Mg2Sc2Li (I4/mmm)

This crystal was modelled from Mg2Sc2Cu (I4/mmm) by replacing Cu by Li.

The geometry is from PBEsol (VASP, 520 eV cutoff) under symmetry constraints. Values from the machine-learned potential PET-OMat-S follow a separate relaxation.

Computing times, on virtual CPUs of a shared Intel Xeon server
Method | k-points | One run
PBEsol (VASP) | 10×10×10 | 79 s on 1 CPU
PET-OMat-S | n/a | under 1 s on 1 CPU
One run is the wall time to compute the 5-atom cell from scratch, at fixed geometry with those k-points, plus any analysis of its bands, orbitals and charges, which differs between methods.

The density of states is a broadened average over interpolated bands, and can be 20% or more from the value at the Fermi level itself.

Formation energy (eV/atom): PBEsol gives 0.072, PET-OMat-S gives 0.067
Volume per atom (Å³): PBEsol gives 21.70, PET-OMat-S gives 22.32
Bulk modulus (GPa): PBEsol gives 44, PET-OMat-S gives 39
Density of states at E_F (states/eV per atom): PBEsol gives 1.03
Shear modulus (GPa): PBEsol gives 25, PET-OMat-S gives 23
Debye temperature from elasticity (K): PBEsol gives 400, PET-OMat-S gives 381
Highest phonon at Γ (cm⁻¹): PBEsol gives 388, PET-OMat-S gives 383

It has no band gap in PBEsol, and the states at the Fermi level are mainly Sc d.

At 0 K, PBEsol finds no imaginary vibration at the zone centre. In PBEsol it is unstable against its elements.

data_Mg2Sc2Li
_symmetry_space_group_name_H-M 'I4/mmm'
_symmetry_Int_Tables_number 139
_cell_length_a 3.404
_cell_length_b 3.404
_cell_length_c 18.731
_cell_angle_alpha 90
_cell_angle_beta 90
_cell_angle_gamma 90
loop_
_atom_site_label
_atom_site_fract_x
_atom_site_fract_y
_atom_site_fract_z
Mg1 0 0 0.1989
Sc1 0 0 0.4109
Li1 0 0 0